Relaxed structures: TaSnSSe3

In TaSnSSe3, one S atom in 4 was replaced by Cl, I or Bi. All runs used one cell of 24 atoms, in which the atoms and the lattice relaxed.

TaSnSSe3 (P3m1), relaxed in r2SCAN+D3(BJ) (VASP):
{"group": "P3m1", "cell": {"a": 3.631, "c": 12.302}, "sites": [["S", "1a", 0, 0, 0.6208], ["Se", "1a", 0, 0, 0.1302], ["Se", "1b", "1/3", "2/3", 0.3794], ["Se", "1b", "1/3", "2/3", 0.864], ["Sn", "1c", "2/3", "1/3", 0.9969], ["Ta", "1c", "2/3", "1/3", 0.5086]]}

Cl substituting for S in TaSnSSe3 (P3m1), 1 in 4, relaxed in r2SCAN+D3(BJ) (VASP):
{"group": "P3m1", "cell": {"a": 7.323, "c": 12.315}, "sites": [["Cl", "1a", 0, 0, 0.3931], ["S", "3d", 0.5038, 0.0077, 0.3754], ["Se", "1a", 0, 0, 0.8688], ["Se", "1b", "1/3", "2/3", 0.1334], ["Se", "1b", "1/3", "2/3", 0.6419], ["Se", "3d", 0.3296, 0.1648, 0.6113], ["Se", "3d", 0.3313, 0.1656, 0.1348], ["Se", "3d", 0.5015, 0.0031, 0.8707], ["Sn", "1c", "2/3", "1/3", 0.005], ["Sn", "3d", 0.1665, 0.333, 0.0016], ["Ta", "1c", "2/3", "1/3", 0.5032], ["Ta", "3d", 0.1978, 0.3956, 0.491]]}

Cl substituting for S in TaSnSSe3 (P3m1), 1 in 4, relaxed in rev-vdW-DF2 (VASP):
{"group": "P3m1", "cell": {"a": 7.337, "c": 12.234}, "sites": [["Cl", "1a", 0, 0, 0.3932], ["S", "3d", 0.5035, 0.007, 0.3736], ["Se", "1a", 0, 0, 0.864], ["Se", "1b", "1/3", "2/3", 0.1361], ["Se", "1b", "1/3", "2/3", 0.6444], ["Se", "3d", 0.3289, 0.1644, 0.614], ["Se", "3d", 0.3301, 0.1651, 0.1382], ["Se", "3d", 0.5023, 0.0047, 0.8666], ["Sn", "1c", "2/3", "1/3", 0.006], ["Sn", "3d", 0.1665, 0.3331, 0.0007], ["Ta", "1c", "2/3", "1/3", 0.5022], ["Ta", "3d", 0.1968, 0.3935, 0.4915]]}

I substituting for S in TaSnSSe3 (P3m1), 1 in 4, relaxed in r2SCAN+D3(BJ) (VASP):
{"group": "P3m1", "cell": {"a": 7.38, "c": 12.489}, "sites": [["I", "1a", 0, 0, 0.3738], ["S", "3d", 0.5037, 0.0074, 0.3826], ["Se", "1a", 0, 0, 0.8696], ["Se", "1b", "1/3", "2/3", 0.1295], ["Se", "1b", "1/3", "2/3", 0.6472], ["Se", "3d", 0.3294, 0.1647, 0.6128], ["Se", "3d", 0.3348, 0.1674, 0.129], ["Se", "3d", 0.5006, 0.0012, 0.87], ["Sn", "1c", "2/3", "1/3", 0.9994], ["Sn", "3d", 0.1667, 0.3334, 0.9996], ["Ta", "1c", "2/3", "1/3", 0.5104], ["Ta", "3d", 0.2006, 0.4011, 0.496]]}

I substituting for S in TaSnSSe3 (P3m1), 1 in 4, relaxed in rev-vdW-DF2 (VASP):
{"group": "P3m1", "cell": {"a": 7.396, "c": 12.39}, "sites": [["I", "1a", 0, 0, 0.3734], ["S", "3d", 0.5033, 0.0067, 0.3805], ["Se", "1a", 0, 0, 0.8653], ["Se", "1b", "1/3", "2/3", 0.1329], ["Se", "1b", "1/3", "2/3", 0.6499], ["Se", "3d", 0.3285, 0.1642, 0.6151], ["Se", "3d", 0.335, 0.1675, 0.1328], ["Se", "3d", 0.501, 0.0021, 0.866], ["Sn", "1c", "2/3", "1/3", 0.9996], ["Sn", "3d", 0.1667, 0.3333, 0.9993], ["Ta", "1c", "2/3", "1/3", 0.5091], ["Ta", "3d", 0.1997, 0.3994, 0.4963]]}

Bi substituting for S in TaSnSSe3 (P3m1), 1 in 4, relaxed in r2SCAN+D3(BJ) (VASP):
{"group": "P3m1", "cell": {"a": 7.303, "c": 12.492}, "sites": [["Bi", "1a", 0, 0, 0.3418], ["S", "3d", 0.5024, 0.0049, 0.3881], ["Se", "1a", 0, 0, 0.8716], ["Se", "1b", "1/3", "2/3", 0.1329], ["Se", "1b", "1/3", "2/3", 0.6273], ["Se", "3d", 0.005, 0.5025, 0.8685], ["Se", "3d", 0.3305, 0.1652, 0.6234], ["Se", "3d", 0.34, 0.17, 0.1303], ["Sn", "1c", "2/3", "1/3", 0.994], ["Sn", "3d", 0.1669, 0.3339, 0.0017], ["Ta", "1c", "2/3", "1/3", 0.4989], ["Ta", "3d", 0.172, 0.344, 0.4992]]}

Bi substituting for S in TaSnSSe3 (P3m1), 1 in 4, relaxed in rev-vdW-DF2 (VASP):
{"group": "P3m1", "cell": {"a": 7.319, "c": 12.355}, "sites": [["Bi", "1a", 0, 0, 0.3377], ["S", "3d", 0.5024, 0.0048, 0.3842], ["Se", "1a", 0, 0, 0.8692], ["Se", "1b", "1/3", "2/3", 0.1388], ["Se", "1b", "1/3", "2/3", 0.6302], ["Se", "3d", 0.0077, 0.5038, 0.8648], ["Se", "3d", 0.3304, 0.1652, 0.625], ["Se", "3d", 0.3433, 0.1716, 0.1357], ["Sn", "1c", "2/3", "1/3", 0.9917], ["Sn", "3d", 0.1669, 0.3337, 0.0037], ["Ta", "1c", "2/3", "1/3", 0.4978], ["Ta", "3d", 0.1738, 0.3476, 0.4981]]}
